Relaxed structures from a DFT study of F on O's site in Ga2O3 (R-3c)

They can include metastable forms and reference structures, such as a clean host or a free molecule. Learned potentials proposed many of the starting structures, and made any amorphous part.

A periodic cell (FGa32O47, charge +1), relaxed in r2SCAN:
80
Lattice="-4.9855 -8.6352 0 -9.971 0 0 -4.9855 -2.8784 -8.9624" pbc="T T T"
Ga -14.941 -8.619 -8.675
Ga -9.97 -8.637 -8.665
Ga -12.462 -4.31 -8.658
Ga -7.502 -4.326 -8.691
O -16.693 -8.72 -7.883
O -6.773 -2.747 -7.86
O -13.984 -10.063 -7.844
O -8.982 -10.09 -7.814
O -11.701 -8.771 -7.833
O -9.215 -7.065 -7.846
O -14.196 -7.048 -7.835
O -11.486 -5.754 -7.841
O -6.489 -5.727 -7.837
O -14.187 -4.409 -7.807
O -9.222 -4.449 -7.843
O -11.707 -2.729 -7.835
Ga -5.071 -2.868 -7.091
Ga -12.457 -7.197 -7.019
Ga -7.476 -7.157 -7.023
Ga -9.959 -2.88 -7.022
Ga -17.373 -9.974 -6.528
Ga -12.471 -10.068 -6.426
Ga -9.975 -5.762 -6.432
Ga -14.941 -5.747 -6.417
O -15.717 -10.203 -5.61
O -10.686 -10.248 -5.613
O -13.219 -8.507 -5.598
O -8.222 -8.52 -5.616
O -15.933 -7.188 -5.607
O -10.947 -7.206 -5.598
O -13.207 -5.879 -5.591
O -8.232 -5.89 -5.608
O -10.735 -4.196 -5.595
O -5.701 -4.151 -5.591
F -13.327 -2.882 -5.606
O -8.456 -2.88 -5.602
Ga -14.96 -8.632 -4.775
Ga -9.955 -8.648 -4.791
Ga -7.484 -4.328 -4.783
Ga -12.389 -4.422 -4.676
Ga -12.458 -7.236 -4.181
Ga -7.471 -7.197 -4.185
Ga -9.959 -2.88 -4.182
Ga -5.074 -2.891 -4.108
O -11.472 -8.667 -3.369
O -6.499 -8.639 -3.367
O -14.198 -7.324 -3.36
O -9.208 -7.345 -3.371
O -6.716 -5.619 -3.372
O -8.998 -4.333 -3.365
O -3.996 -4.303 -3.391
O -11.706 -3.027 -3.37
O -9.225 -1.305 -3.363
O -4.215 -1.347 -3.4
O -11.708 -5.671 -3.319
O -6.775 -3.008 -3.345
Ga -9.954 -5.777 -2.531
Ga -4.984 -5.757 -2.538
Ga -7.502 -1.43 -2.516
Ga -2.488 -1.448 -2.545
Ga -9.972 -8.646 -1.955
Ga -14.97 -8.632 -1.95
Ga -12.454 -4.319 -1.904
Ga -7.49 -4.316 -1.939
O -13.229 -8.764 -1.119
O -8.239 -8.775 -1.14
O -10.719 -7.076 -1.124
O -5.743 -7.07 -1.111
O -13.455 -5.758 -1.121
O -8.456 -5.758 -1.121
O -10.715 -4.445 -1.121
O -5.742 -4.449 -1.133
O -3.259 -2.755 -1.125
O -8.242 -2.743 -1.105
O -10.954 -1.441 -1.121
O -5.97 -1.44 -1.123
Ga -12.456 -7.197 -0.336
Ga -7.489 -7.2 -0.307
Ga -9.973 -2.872 -0.289
Ga -4.999 -2.883 -0.295

A periodic cell (FGa32O47, charge -1), relaxed in r2SCAN:
80
Lattice="-4.9855 -8.6352 0 -9.971 0 0 -4.9855 -2.8784 -8.9624" pbc="T T T"
Ga -14.941 -8.644 -8.676
Ga -9.971 -8.631 -8.668
Ga -12.462 -4.325 -8.655
Ga -7.495 -4.319 -8.694
O -11.705 -8.773 -7.852
O -16.692 -8.719 -7.889
O -14.196 -7.06 -7.857
O -9.208 -7.066 -7.855
O -6.487 -5.736 -7.864
O -9.216 -4.456 -7.852
O -6.767 -2.749 -7.865
O -13.982 -10.078 -7.845
O -8.976 -10.083 -7.846
O -11.482 -5.768 -7.85
O -14.176 -4.407 -7.785
O -11.699 -2.738 -7.841
Ga -5.059 -2.858 -7.093
Ga -12.461 -7.205 -7.027
Ga -7.468 -7.156 -7.029
Ga -9.961 -2.895 -7.023
Ga -17.368 -9.988 -6.535
Ga -12.476 -10.08 -6.424
Ga -9.977 -5.77 -6.436
Ga -14.927 -5.741 -6.428
O -15.702 -10.199 -5.62
O -10.695 -10.236 -5.632
O -13.217 -8.508 -5.608
O -8.217 -8.516 -5.619
O -15.925 -7.183 -5.619
O -10.94 -7.219 -5.607
O -13.201 -5.887 -5.603
O -8.236 -5.892 -5.618
O -10.734 -4.2 -5.609
O -5.713 -4.158 -5.598
O -8.451 -2.887 -5.6
F -13.31 -2.849 -5.624
Ga -9.954 -8.656 -4.794
Ga -14.959 -8.626 -4.787
Ga -7.488 -4.341 -4.78
Ga -12.397 -4.414 -4.68
Ga -12.461 -7.244 -4.193
Ga -7.475 -7.21 -4.202
Ga -9.957 -2.873 -4.195
Ga -5.061 -2.904 -4.123
O -11.477 -8.664 -3.373
O -6.501 -8.646 -3.378
O -14.202 -7.329 -3.372
O -9.209 -7.346 -3.37
O -6.723 -5.632 -3.379
O -8.996 -4.33 -3.371
O -3.994 -4.321 -3.388
O -11.695 -3.028 -3.374
O -9.219 -1.311 -3.369
O -4.228 -1.339 -3.39
O -11.705 -5.682 -3.335
O -6.769 -3.011 -3.341
Ga -2.496 -1.458 -2.562
Ga -9.953 -5.772 -2.545
Ga -4.993 -5.767 -2.541
Ga -7.498 -1.429 -2.525
Ga -14.972 -8.644 -1.963
Ga -9.971 -8.643 -1.959
Ga -12.46 -4.322 -1.905
Ga -7.49 -4.309 -1.943
O -13.23 -8.768 -1.135
O -8.232 -8.773 -1.14
O -10.721 -7.076 -1.123
O -5.741 -7.077 -1.123
O -13.454 -5.756 -1.129
O -8.457 -5.76 -1.131
O -10.719 -4.457 -1.139
O -5.744 -4.452 -1.141
O -8.243 -2.742 -1.102
O -3.258 -2.75 -1.138
O -10.947 -1.444 -1.125
O -5.97 -1.436 -1.119
Ga -12.469 -7.203 -0.355
Ga -7.482 -7.194 -0.312
Ga -9.984 -2.896 -0.311
Ga -4.997 -2.881 -0.307

A periodic cell (FGa76O113, charge +1), relaxed in r2SCAN:
190
Lattice="7.4783 10.0743 4.4812 12.4638 -1.4392 -4.4812 -4.9855 11.5135 -4.4812" pbc="T T T"
O 5.694 10.2 -7.857
O 8.25 8.542 -7.808
O 8.469 11.498 -7.816
Ga 7.399 10.086 -7.092
Ga 10.048 11.615 -6.526
Ga 7.489 7.206 -6.417
Ga 4.978 11.516 -6.424
O 9.213 4.452 -5.602
O 6.503 5.766 -5.6
O 11.484 5.755 -5.596
O 4.233 7.068 -5.607
O 9.225 7.08 -5.589
O 1.737 8.766 -5.602
O 6.764 8.804 -5.591
O 11.704 8.759 -5.595
O 4.012 10.074 -5.601
F 9.12 10.073 -5.601
O 6.766 11.342 -5.61
O 1.74 11.382 -5.6
O 11.704 11.392 -5.606
O 4.235 13.076 -5.595
O 9.225 13.068 -5.61
O 6.503 14.379 -5.599
O 11.484 14.393 -5.605
O 9.214 15.693 -5.599
Ga 7.473 4.314 -4.778
Ga 12.467 4.311 -4.779
Ga -0.001 8.635 -4.779
Ga 4.975 8.628 -4.78
Ga 7.491 12.942 -4.784
Ga 2.493 12.952 -4.775
Ga 12.473 12.961 -4.771
Ga 9.968 17.263 -4.774
Ga 10.052 8.533 -4.673
Ga 12.465 1.439 -4.191
Ga 9.973 5.714 -4.181
Ga 4.985 5.76 -4.185
Ga -2.486 10.084 -4.188
Ga 2.49 10.072 -4.185
Ga 12.475 10.078 -4.183
Ga 4.993 14.387 -4.181
Ga 9.981 14.393 -4.182
Ga 12.442 18.695 -4.206
Ga 7.398 10.06 -4.109
O 8.454 0.004 -3.359
O 10.734 1.295 -3.351
O 8.237 3.007 -3.361
O 13.222 3.002 -3.362
O 5.97 4.322 -3.365
O 10.957 4.298 -3.357
O 3.249 5.629 -3.364
O 8.237 5.627 -3.36
O 13.222 5.619 -3.356
O 0.753 7.327 -3.361
O 5.748 7.336 -3.371
O -1.513 8.642 -3.359
O 3.467 8.63 -3.363
O 8.469 8.648 -3.386
O 13.439 8.63 -3.356
O 0.753 9.946 -3.359
O 10.731 9.927 -3.364
O 3.238 11.645 -3.358
O 8.249 11.606 -3.394
O 13.22 11.647 -3.363
O -1.733 11.663 -3.356
O 5.974 12.935 -3.367
O 10.953 12.949 -3.362
O 0.977 12.961 -3.363
O 8.239 14.245 -3.365
O -1.734 14.304 -3.399
O 3.254 14.262 -3.36
O 13.224 14.267 -3.361
O 5.744 15.955 -3.357
O 10.734 15.961 -3.361
O 15.718 15.981 -3.354
O 8.46 17.261 -3.358
O 13.453 17.288 -3.353
O 10.719 18.577 -3.362
O 10.729 7.283 -3.32
O 5.693 9.947 -3.346
Ga 4.988 2.886 -2.546
Ga 9.97 2.868 -2.533
Ga 14.958 2.918 -2.541
Ga -2.483 7.196 -2.537
Ga 2.489 7.194 -2.536
Ga 7.481 7.192 -2.533
Ga 12.48 7.183 -2.514
Ga 0.011 11.514 -2.537
Ga 4.962 11.527 -2.517
Ga 9.977 11.508 -2.534
Ga 14.956 11.519 -2.533
Ga 2.501 15.833 -2.535
Ga 7.48 15.821 -2.534
Ga 12.473 15.835 -2.536
Ga 9.97 20.149 -2.538
Ga 2.494 4.321 -1.95
Ga 0.005 8.63 -1.952
Ga 4.992 -0.001 -1.949
Ga 7.485 4.318 -1.948
Ga 12.46 4.312 -1.942
Ga 4.973 8.632 -1.938
Ga 9.98 8.636 -1.896
Ga 14.953 8.637 -1.946
Ga 2.487 12.96 -1.947
Ga 7.473 12.955 -1.945
Ga 12.461 12.956 -1.945
Ga 17.447 12.956 -1.947
Ga 0.006 17.271 -1.948
Ga 4.986 17.272 -1.943
Ga 9.968 17.269 -1.945
O 4.237 1.571 -1.129
O 1.509 2.876 -1.122
O 6.503 2.879 -1.124
O -0.759 4.182 -1.119
O 4.235 4.193 -1.131
O 9.22 4.182 -1.12
O 1.737 5.885 -1.121
O 6.725 5.889 -1.124
O 11.71 5.878 -1.108
O 16.692 5.883 -1.121
O 4.003 7.196 -1.122
O 8.988 7.196 -1.117
O 13.977 7.193 -1.115
O 1.736 8.507 -1.119
O 6.724 8.511 -1.133
O 11.714 8.502 -1.108
O 16.689 8.503 -1.128
O 4.224 10.207 -1.113
O 9.211 10.203 -1.12
O 14.2 10.205 -1.12
O 1.505 11.516 -1.119
O 6.498 11.513 -1.125
O 11.481 11.508 -1.125
O 16.467 11.518 -1.12
O 4.225 12.827 -1.119
O 9.213 12.816 -1.13
O 14.197 12.823 -1.12
O 1.74 14.528 -1.119
O 6.72 14.521 -1.121
O 11.709 14.524 -1.121
O 4.005 15.837 -1.115
O 8.99 15.827 -1.123
O 1.739 17.145 -1.117
O 6.722 17.141 -1.12
O 4.229 18.847 -1.111
O 6.496 20.156 -1.115
Ga 2.502 1.439 -0.342
Ga 9.971 5.749 -0.288
Ga 4.987 5.761 -0.3
Ga 2.49 10.075 -0.29
Ga 7.472 10.076 -0.288
Ga 12.469 10.076 -0.289
Ga 17.434 10.077 -0.304
Ga 4.983 14.396 -0.292
Ga 9.97 14.389 -0.297
Ga 2.491 18.71 -0.295
Ga 5.003 2.894 0.277
Ga 2.488 7.201 0.292
Ga 7.476 7.195 0.294
Ga 12.466 7.188 0.308
Ga 4.978 11.517 0.301
Ga 9.973 11.514 0.295
Ga 14.953 11.515 0.296
Ga 2.498 15.844 0.3
Ga 7.481 15.832 0.295
O 5.75 4.456 1.117
O 3.481 5.771 1.116
O 8.462 5.761 1.122
O 5.744 7.072 1.119
O 10.726 7.066 1.125
O 3.245 8.767 1.119
O 8.234 8.765 1.118
O 13.218 8.763 1.124
O 5.964 10.077 1.119
O 10.949 10.074 1.12
O 3.243 11.388 1.122
O 8.234 11.385 1.12
O 13.217 11.386 1.119
O 5.74 13.082 1.121
O 10.725 13.082 1.117
O 3.473 14.399 1.123
O 8.459 14.389 1.118
O 5.744 15.702 1.121
Ga 4.982 8.636 1.94
Ga 9.971 8.636 1.945
Ga 7.474 12.953 1.944
Ga 7.473 10.074 2.524
O 6.5 8.638 3.366
O 9.211 9.946 3.36
O 6.722 11.637 3.371

A periodic cell (FGa32O47, charge +1), relaxed in HSE06:
80
Lattice="-4.9855 -8.6352 0 -9.971 0 0 -4.9855 -2.8784 -8.9624" pbc="T T T"
Ga -14.94 -8.62 -8.67
Ga -9.971 -8.635 -8.664
Ga -12.463 -4.31 -8.654
Ga -7.503 -4.326 -8.689
O -16.695 -8.719 -7.882
O -6.771 -2.746 -7.862
O -13.982 -10.065 -7.844
O -8.982 -10.087 -7.817
O -11.702 -8.77 -7.833
O -9.214 -7.065 -7.846
O -14.195 -7.047 -7.834
O -11.486 -5.754 -7.84
O -6.487 -5.725 -7.838
O -14.19 -4.405 -7.805
O -9.223 -4.446 -7.843
O -11.706 -2.727 -7.84
Ga -5.071 -2.862 -7.092
Ga -12.457 -7.196 -7.018
Ga -7.475 -7.151 -7.023
Ga -9.963 -2.879 -7.021
Ga -17.37 -9.972 -6.531
Ga -12.471 -10.067 -6.424
Ga -9.975 -5.763 -6.43
Ga -14.937 -5.746 -6.413
O -15.715 -10.198 -5.613
O -10.687 -10.247 -5.611
O -13.219 -8.51 -5.598
O -8.22 -8.518 -5.619
O -15.931 -7.188 -5.606
O -10.946 -7.208 -5.597
O -13.204 -5.879 -5.588
O -8.232 -5.889 -5.609
O -10.732 -4.2 -5.594
O -5.704 -4.152 -5.595
F -13.317 -2.88 -5.606
O -8.456 -2.88 -5.603
Ga -14.959 -8.633 -4.775
Ga -9.951 -8.649 -4.792
Ga -7.486 -4.328 -4.784
Ga -12.386 -4.421 -4.676
Ga -12.46 -7.243 -4.182
Ga -7.471 -7.197 -4.186
Ga -9.962 -2.878 -4.184
Ga -5.072 -2.896 -4.11
O -11.473 -8.668 -3.368
O -6.5 -8.639 -3.366
O -14.198 -7.325 -3.358
O -9.207 -7.343 -3.37
O -6.718 -5.62 -3.372
O -8.997 -4.328 -3.363
O -3.996 -4.306 -3.391
O -11.703 -3.028 -3.367
O -9.223 -1.309 -3.362
O -4.221 -1.35 -3.399
O -11.711 -5.672 -3.324
O -6.77 -3.009 -3.343
Ga -2.491 -1.449 -2.551
Ga -9.956 -5.773 -2.536
Ga -4.986 -5.758 -2.54
Ga -7.502 -1.432 -2.514
Ga -9.974 -8.645 -1.953
Ga -14.97 -8.635 -1.95
Ga -12.455 -4.316 -1.901
Ga -7.489 -4.315 -1.936
O -13.229 -8.765 -1.12
O -8.24 -8.776 -1.141
O -10.719 -7.072 -1.128
O -5.744 -7.072 -1.111
O -13.453 -5.758 -1.121
O -8.459 -5.759 -1.122
O -10.719 -4.447 -1.116
O -5.742 -4.448 -1.134
O -3.26 -2.754 -1.124
O -8.243 -2.745 -1.103
O -10.957 -1.442 -1.122
O -5.97 -1.44 -1.121
Ga -12.455 -7.201 -0.343
Ga -7.489 -7.201 -0.309
Ga -9.974 -2.872 -0.291
Ga -5 -2.883 -0.294

A periodic cell (FGa32O47, net moment 1 μB), relaxed in HSE06:
80
Lattice="-4.9855 -8.6352 0 -9.971 0 0 -4.9855 -2.8784 -8.9624" pbc="T T T"
Ga -14.94 -8.62 -8.672
Ga -9.971 -8.636 -8.665
Ga -12.462 -4.31 -8.656
Ga -7.501 -4.325 -8.688
O -16.69 -8.717 -7.883
O -6.773 -2.747 -7.861
O -13.986 -10.065 -7.845
O -8.983 -10.087 -7.819
O -11.701 -8.769 -7.834
O -9.214 -7.065 -7.847
O -14.195 -7.05 -7.835
O -11.486 -5.755 -7.842
O -6.49 -5.728 -7.84
O -14.187 -4.408 -7.809
O -9.221 -4.448 -7.844
O -11.705 -2.729 -7.837
Ga -5.071 -2.865 -7.094
Ga -12.457 -7.197 -7.019
Ga -7.475 -7.155 -7.025
Ga -9.96 -2.881 -7.022
Ga -17.373 -9.969 -6.53
Ga -12.471 -10.068 -6.423
Ga -9.974 -5.763 -6.43
Ga -14.94 -5.746 -6.415
O -15.716 -10.199 -5.613
O -10.688 -10.245 -5.612
O -13.22 -8.509 -5.598
O -8.223 -8.517 -5.617
O -15.93 -7.187 -5.606
O -10.945 -7.207 -5.597
O -13.206 -5.881 -5.591
O -8.232 -5.888 -5.609
O -10.734 -4.199 -5.595
O -5.706 -4.153 -5.594
F -13.32 -2.88 -5.605
O -8.455 -2.879 -5.601
Ga -14.959 -8.632 -4.775
Ga -9.954 -8.649 -4.791
Ga -7.486 -4.327 -4.783
Ga -12.388 -4.425 -4.677
Ga -12.46 -7.239 -4.181
Ga -7.471 -7.197 -4.186
Ga -9.96 -2.878 -4.183
Ga -5.074 -2.894 -4.109
O -11.476 -8.667 -3.367
O -6.501 -8.639 -3.367
O -14.197 -7.325 -3.358
O -9.207 -7.342 -3.369
O -6.718 -5.622 -3.37
O -9 -4.331 -3.364
O -3.998 -4.305 -3.391
O -11.703 -3.026 -3.368
O -9.224 -1.308 -3.361
O -4.219 -1.348 -3.396
O -11.708 -5.673 -3.321
O -6.773 -3.008 -3.342
Ga -9.956 -5.774 -2.534
Ga -4.985 -5.758 -2.54
Ga -7.501 -1.433 -2.516
Ga -2.49 -1.448 -2.549
Ga -9.972 -8.644 -1.953
Ga -14.97 -8.633 -1.948
Ga -12.456 -4.318 -1.904
Ga -7.489 -4.317 -1.936
O -13.228 -8.764 -1.12
O -8.239 -8.773 -1.14
O -10.719 -7.075 -1.125
O -5.746 -7.072 -1.112
O -13.452 -5.758 -1.121
O -8.456 -5.758 -1.12
O -10.717 -4.444 -1.12
O -5.743 -4.447 -1.132
O -3.258 -2.755 -1.124
O -8.242 -2.746 -1.104
O -10.953 -1.441 -1.121
O -5.968 -1.439 -1.121
Ga -12.456 -7.197 -0.339
Ga -7.489 -7.2 -0.307
Ga -9.972 -2.872 -0.29
Ga -4.999 -2.883 -0.295

A periodic cell (FGa32O47, charge +1), relaxed in DD-RSH-CAM:
80
Lattice="-4.9855 -8.6352 0 -9.971 0 0 -4.9855 -2.8784 -8.9624" pbc="T T T"
Ga -14.941 -8.62 -8.671
Ga -9.971 -8.635 -8.666
Ga -12.463 -4.31 -8.655
Ga -7.502 -4.325 -8.69
O -16.695 -8.724 -7.879
O -6.77 -2.743 -7.863
O -13.981 -10.066 -7.845
O -8.98 -10.087 -7.817
O -11.703 -8.771 -7.833
O -9.214 -7.063 -7.846
O -14.196 -7.044 -7.835
O -11.483 -5.755 -7.84
O -6.485 -5.727 -7.839
O -14.192 -4.406 -7.807
O -9.223 -4.448 -7.843
O -11.707 -2.723 -7.839
Ga -5.072 -2.862 -7.091
Ga -12.457 -7.196 -7.016
Ga -7.474 -7.152 -7.021
Ga -9.963 -2.88 -7.02
Ga -17.37 -9.972 -6.53
Ga -12.473 -10.067 -6.427
Ga -9.975 -5.763 -6.432
Ga -14.937 -5.746 -6.414
O -15.713 -10.199 -5.615
O -10.687 -10.249 -5.611
O -13.217 -8.509 -5.597
O -8.219 -8.517 -5.619
O -15.933 -7.186 -5.606
O -10.947 -7.209 -5.597
O -13.203 -5.882 -5.588
O -8.23 -5.891 -5.609
O -10.73 -4.2 -5.592
O -5.704 -4.15 -5.594
F -13.315 -2.88 -5.606
O -8.458 -2.88 -5.603
Ga -14.959 -8.632 -4.773
Ga -9.951 -8.65 -4.79
Ga -7.488 -4.328 -4.781
Ga -12.386 -4.42 -4.677
Ga -12.459 -7.243 -4.183
Ga -7.47 -7.198 -4.187
Ga -9.962 -2.878 -4.185
Ga -5.072 -2.896 -4.111
O -11.471 -8.668 -3.368
O -6.498 -8.639 -3.366
O -14.198 -7.327 -3.358
O -9.208 -7.344 -3.37
O -6.719 -5.618 -3.372
O -8.995 -4.328 -3.362
O -3.995 -4.307 -3.392
O -11.705 -3.03 -3.368
O -9.224 -1.306 -3.362
O -4.224 -1.349 -3.397
O -11.711 -5.666 -3.328
O -6.769 -3.011 -3.342
Ga -2.491 -1.449 -2.55
Ga -9.956 -5.773 -2.535
Ga -4.986 -5.759 -2.539
Ga -7.501 -1.433 -2.513
Ga -14.97 -8.635 -1.951
Ga -9.975 -8.643 -1.953
Ga -12.456 -4.315 -1.902
Ga -7.49 -4.315 -1.937
O -13.227 -8.768 -1.121
O -8.24 -8.779 -1.14
O -10.72 -7.069 -1.129
O -5.743 -7.071 -1.111
O -13.454 -5.757 -1.121
O -8.462 -5.758 -1.121
O -10.72 -4.45 -1.115
O -5.741 -4.45 -1.134
O -3.258 -2.752 -1.122
O -8.243 -2.743 -1.102
O -10.959 -1.442 -1.122
O -5.972 -1.44 -1.12
Ga -12.456 -7.201 -0.343
Ga -7.49 -7.201 -0.308
Ga -9.975 -2.873 -0.29
Ga -5.001 -2.883 -0.292

A periodic cell (FGa32O47, net moment 1 μB), relaxed in DD-RSH-CAM:
80
Lattice="-4.9855 -8.6352 0 -9.971 0 0 -4.9855 -2.8784 -8.9624" pbc="T T T"
Ga -14.94 -8.62 -8.674
Ga -9.97 -8.635 -8.667
Ga -12.462 -4.31 -8.658
Ga -7.499 -4.324 -8.689
O -16.69 -8.722 -7.879
O -6.771 -2.744 -7.862
O -13.985 -10.066 -7.846
O -8.982 -10.088 -7.818
O -11.702 -8.77 -7.835
O -9.214 -7.063 -7.847
O -14.196 -7.047 -7.836
O -11.484 -5.756 -7.842
O -6.489 -5.729 -7.842
O -14.189 -4.409 -7.811
O -9.22 -4.449 -7.844
O -11.706 -2.726 -7.836
Ga -5.071 -2.865 -7.092
Ga -12.457 -7.197 -7.018
Ga -7.474 -7.156 -7.023
Ga -9.96 -2.882 -7.02
Ga -17.373 -9.97 -6.53
Ga -12.473 -10.067 -6.426
Ga -9.974 -5.763 -6.433
Ga -14.939 -5.745 -6.417
O -15.715 -10.2 -5.614
O -10.688 -10.248 -5.612
O -13.219 -8.508 -5.597
O -8.222 -8.516 -5.617
O -15.932 -7.186 -5.605
O -10.946 -7.207 -5.597
O -13.205 -5.883 -5.59
O -8.23 -5.891 -5.609
O -10.733 -4.199 -5.593
O -5.706 -4.152 -5.593
F -13.317 -2.88 -5.605
O -8.457 -2.879 -5.601
Ga -14.959 -8.631 -4.773
Ga -9.954 -8.649 -4.789
Ga -7.488 -4.327 -4.78
Ga -12.388 -4.424 -4.677
Ga -12.459 -7.238 -4.183
Ga -7.47 -7.197 -4.188
Ga -9.96 -2.878 -4.185
Ga -5.075 -2.894 -4.111
O -11.474 -8.666 -3.366
O -6.499 -8.64 -3.367
O -14.197 -7.326 -3.359
O -9.207 -7.344 -3.369
O -6.719 -5.62 -3.369
O -9 -4.33 -3.363
O -3.997 -4.306 -3.392
O -11.704 -3.029 -3.369
O -9.225 -1.305 -3.361
O -4.221 -1.347 -3.395
O -11.707 -5.668 -3.325
O -6.771 -3.01 -3.342
Ga -9.956 -5.775 -2.532
Ga -4.985 -5.759 -2.538
Ga -7.5 -1.434 -2.515
Ga -2.49 -1.448 -2.547
Ga -9.973 -8.643 -1.954
Ga -14.97 -8.633 -1.95
Ga -12.456 -4.318 -1.906
Ga -7.49 -4.316 -1.938
O -13.226 -8.766 -1.121
O -8.239 -8.776 -1.14
O -10.721 -7.073 -1.125
O -5.745 -7.071 -1.112
O -13.454 -5.757 -1.121
O -8.458 -5.758 -1.12
O -10.718 -4.447 -1.119
O -5.742 -4.449 -1.132
O -3.256 -2.754 -1.122
O -8.242 -2.744 -1.104
O -10.955 -1.441 -1.122
O -5.969 -1.439 -1.12
Ga -12.457 -7.198 -0.337
Ga -7.49 -7.2 -0.305
Ga -9.973 -2.873 -0.29
Ga -4.999 -2.883 -0.294
